Orthorhombic LaRh2ZnIn2 from first principles

This crystal was built from LaRh2Zn3 (P6/mmm) by replacing 66.7% of the Zn by In in an ordered pattern.

How was it computed?
The DFT code relaxed the cell in r2SCAN, with the DFT code's soft PAW datasets, plane waves to 500 eV, Gaussian smearing of 0.1 eV. A copy was also relaxed with the hybrid HSE06, PBEsol and the machine-learned potential PET-OMat-S.

Computing times, on virtual CPUs of a shared Intel Xeon server
Method | k-points | One run
r2SCAN | 6×6×4 | 3.1 min on 2 CPUs
PBEsol | 6×6×4 | 3.1 min on 1 CPU
r2SCAN+SOC | 6×6×4 | 2.8 min on 6 CPUs
HSE06 | 6×6×4 | 3 min on 12 CPUs
HSEsol | 6×6×4 | 3.5 min on 8 CPUs
PET-OMat-S | n/a | under 1 s on 1 CPU
One run is the wall time to compute the 12-atom cell from scratch, at fixed geometry with those k-points, plus any analysis of its bands, orbitals and charges, which differs between methods.

HSE06 tends to make a metal's bands too wide and its moments too large, so a GGA is often nearer to measurement. The density of states is a broadened average over interpolated bands, and can be 20% or more from the value at the Fermi level itself.

What does the calculation predict?
Property | Method and value
Formation energy (eV/atom) | r2SCAN gives −0.553, HSE06 gives −0.640, PBEsol gives −0.467, PET-OMat-S gives −0.472
Volume per atom (Å³) | r2SCAN gives 20.29, HSE06 gives 20.35, PBEsol gives 19.79, PET-OMat-S gives 20.67
Bulk modulus (GPa) | PBEsol gives 112, PET-OMat-S gives 95
Density of states within 0.4 eV of E_F (states/eV per atom) | r2SCAN gives 0.62, HSE06 gives 0.48, PBEsol gives 0.66
Shear modulus (GPa) | PBEsol gives 34, PET-OMat-S gives 31
Debye temperature from elasticity (K) | PBEsol gives 242, PET-OMat-S gives 233

It has no band gap in r2SCAN. It has none in HSE06 or HSEsol either.

What is known of its stability?
At 0 K, r2SCAN finds no imaginary vibration at the zone centre.

Where are the atoms?
{"space_group": "Cccm (No. 66)", "abc_angstrom": [5.721, 9.972, 8.538], "angles": [90, 90, 90], "sites": [["In", "4d", 0, 0.5, 0], ["In", "4e", 0.25, 0.25, 0], ["Zn", "4f", 0.25, 0.75, 0], ["Rh", "8h", 0, 0.3256, 0.25], ["La", "4a", 0, 0, 0.25]]}